Computed properties of ScTi2V (Pmm2)

This crystal was modelled from ScHf2V (Pmm2; itself made from HfZr by substitution) by replacing Hf by Ti.

PBE: plane-wave DFT, gave the structure
PET-OMat-S: machine-learned potential, relaxed for itself
r2SCAN: meta-GGA DFT, at the PBE geometry

Computing times, on virtual CPUs of a shared Intel Xeon (Granite Rapids) server
Method | k-points | One run
PBE | 12×8×7 | 71 s on 1 CPU
r2SCAN | 12×8×7 | 1.9 min on 1 CPU
PET-OMat-S | n/a | under 1 s on 1 CPU
One run is the wall time to compute the 4-atom cell from scratch, at fixed geometry with those k-points, plus any analysis of its bands, orbitals and charges, which differs between methods.

The density of states is a broadened average over interpolated bands, and can be 20% or more from the value at the Fermi level itself. The Fermi velocity is from interpolated bands, which at times puts it 10 to 20% too low. A review of the runs doubts the formation energy, density of states and mean Fermi velocity from r2SCAN, as a missing or small moment may come from starting with too little spin, or none.

{"space_group": "Pmm2 (No. 25)", "abc_angstrom": [2.911, 4.624, 5.283], "angles": [90, 90, 90], "sites": [["Sc", "1c", 0.5, 0, 0.4848], ["V", "1a", 0, 0, 0.9849], ["Ti", "1d", 0.5, 0.5, 0.1592], ["Ti", "1b", 0, 0.5, 0.7045]]}

Property | Method and value
Formation energy (eV/atom) | PBE gives 0.164, PET-OMat-S gives 0.169
Volume per atom (Å³) | PBE gives 17.78, PET-OMat-S gives 17.82
Density of states at E_F (states/eV per atom) | PBE gives 1.27, r2SCAN gives 1.08
Mean Fermi velocity (10⁵ m/s) | PBE gives 2.0, r2SCAN gives 2.2

It has no band gap in PBE, and the states at the Fermi level are mainly Ti d and V d.

At 0 K, PET-OMat-S finds a vibration that is very soft or unstable. In PBE it is unstable against its elements.